Relaxed structures: In2Ga3PSb4

In In2Ga3PSb4, every Ga atom was replaced by B or Al. Each began in the structure of In2Ga3PSb4, and the atoms and the lattice relaxed within its symmetry.

In2Ga3PSb4 (R3m), relaxed in rSCAN (VASP):
{"group": "R3m", "cell": {"a": 4.368, "c": 53.785}, "sites": [["Ga", "3a", 0, 0, 0], ["Ga", "3a", 0, 0, 0.1945], ["Ga", "3a", 0, 0, 0.8054], ["In", "3a", 0, 0, 0.4021], ["In", "3a", 0, 0, 0.5967], ["P", "3a", 0, 0, 0.1505], ["Sb", "3a", 0, 0, 0.3496], ["Sb", "3a", 0, 0, 0.5443], ["Sb", "3a", 0, 0, 0.756], ["Sb", "3a", 0, 0, 0.9508]]}

In2Ga3PSb4 (R3m), relaxed in PW91 (SIESTA):
{"group": "R3m", "cell": {"a": 4.444, "c": 54.592}, "sites": [["Ga", "3a", 0, 0, 0], ["Ga", "3a", 0, 0, 0.1946], ["Ga", "3a", 0, 0, 0.8056], ["In", "3a", 0, 0, 0.4022], ["In", "3a", 0, 0, 0.5966], ["P", "3a", 0, 0, 0.1504], ["Sb", "3a", 0, 0, 0.3496], ["Sb", "3a", 0, 0, 0.5443], ["Sb", "3a", 0, 0, 0.756], ["Sb", "3a", 0, 0, 0.9507]]}

In2B3PSb4 (R3m), unstable to distortion according to a learned potential, relaxed in rSCAN (VASP):
{"group": "R3m", "cell": {"a": 3.393, "c": 66.726}, "sites": [["B", "3a", 0, 0, 0.1853], ["B", "3a", 0, 0, 0.8141], ["B", "3a", 0, 0, 0.9977], ["In", "3a", 0, 0, 0.3924], ["In", "3a", 0, 0, 0.5798], ["P", "3a", 0, 0, 0.1567], ["Sb", "3a", 0, 0, 0.3464], ["Sb", "3a", 0, 0, 0.5339], ["Sb", "3a", 0, 0, 0.7794], ["Sb", "3a", 0, 0, 0.9642]]}

In2B3PSb4 (R3m), unstable to distortion according to a learned potential, relaxed in PW91 (SIESTA):
{"group": "R3m", "cell": {"a": 3.438, "c": 66.865}, "sites": [["B", "3a", 0, 0, 0.185], ["B", "3a", 0, 0, 0.8134], ["B", "3a", 0, 0, 0.9979], ["In", "3a", 0, 0, 0.3936], ["In", "3a", 0, 0, 0.581], ["P", "3a", 0, 0, 0.1559], ["Sb", "3a", 0, 0, 0.3468], ["Sb", "3a", 0, 0, 0.534], ["Sb", "3a", 0, 0, 0.7783], ["Sb", "3a", 0, 0, 0.964]]}

In2Al3PSb4 (R3m), relaxed in rSCAN (VASP):
{"group": "R3m", "cell": {"a": 4.376, "c": 53.794}, "sites": [["Al", "3a", 0, 0, 0.1945], ["Al", "3a", 0, 0, 0.8056], ["Al", "3a", 0, 0, 0.9999], ["In", "3a", 0, 0, 0.4033], ["In", "3a", 0, 0, 0.5978], ["P", "3a", 0, 0, 0.8498], ["Sb", "3a", 0, 0, 0.0493], ["Sb", "3a", 0, 0, 0.2439], ["Sb", "3a", 0, 0, 0.4557], ["Sb", "3a", 0, 0, 0.6502]]}

In2Al3PSb4 (R3m), relaxed in PW91 (SIESTA):
{"group": "R3m", "cell": {"a": 4.431, "c": 54.47}, "sites": [["Al", "3a", 0, 0, 0.0002], ["Al", "3a", 0, 0, 0.1943], ["Al", "3a", 0, 0, 0.8057], ["In", "3a", 0, 0, 0.4023], ["In", "3a", 0, 0, 0.5965], ["P", "3a", 0, 0, 0.1502], ["Sb", "3a", 0, 0, 0.3497], ["Sb", "3a", 0, 0, 0.5441], ["Sb", "3a", 0, 0, 0.7562], ["Sb", "3a", 0, 0, 0.9507]]}

In2Al3PSb4 (R3m), held on the lattice of In2Ga3PSb4, relaxed in PBE (VASP):
{"group": "R3m", "cell": {"a": 4.423, "c": 54.368}, "sites": [["Al", "3a", 0, 0, 0.1943], ["Al", "3a", 0, 0, 0.8058], ["Al", "3a", 0, 0, 0.9999], ["In", "3a", 0, 0, 0.4035], ["In", "3a", 0, 0, 0.5976], ["P", "3a", 0, 0, 0.8498], ["Sb", "3a", 0, 0, 0.0493], ["Sb", "3a", 0, 0, 0.2437], ["Sb", "3a", 0, 0, 0.4559], ["Sb", "3a", 0, 0, 0.6502]]}

In2Al3PSb4 (R3m), held on the lattice of In2Ga3PSb4, relaxed in rSCAN (VASP):
{"group": "R3m", "cell": {"a": 4.369, "c": 53.783}, "sites": [["Al", "3a", 0, 0, 0.0001], ["Al", "3a", 0, 0, 0.1943], ["Al", "3a", 0, 0, 0.8055], ["In", "3a", 0, 0, 0.4022], ["In", "3a", 0, 0, 0.5967], ["P", "3a", 0, 0, 0.1502], ["Sb", "3a", 0, 0, 0.3498], ["Sb", "3a", 0, 0, 0.5443], ["Sb", "3a", 0, 0, 0.7561], ["Sb", "3a", 0, 0, 0.9507]]}

In2Al3PSb4 (R3m), held on the lattice of In2Ga3PSb4, relaxed in PW91 (SIESTA):
{"group": "R3m", "cell": {"a": 4.444, "c": 54.593}, "sites": [["Al", "3a", 0, 0, 0.0002], ["Al", "3a", 0, 0, 0.1944], ["Al", "3a", 0, 0, 0.8057], ["In", "3a", 0, 0, 0.4023], ["In", "3a", 0, 0, 0.5966], ["P", "3a", 0, 0, 0.1502], ["Sb", "3a", 0, 0, 0.3497], ["Sb", "3a", 0, 0, 0.5441], ["Sb", "3a", 0, 0, 0.7562], ["Sb", "3a", 0, 0, 0.9507]]}
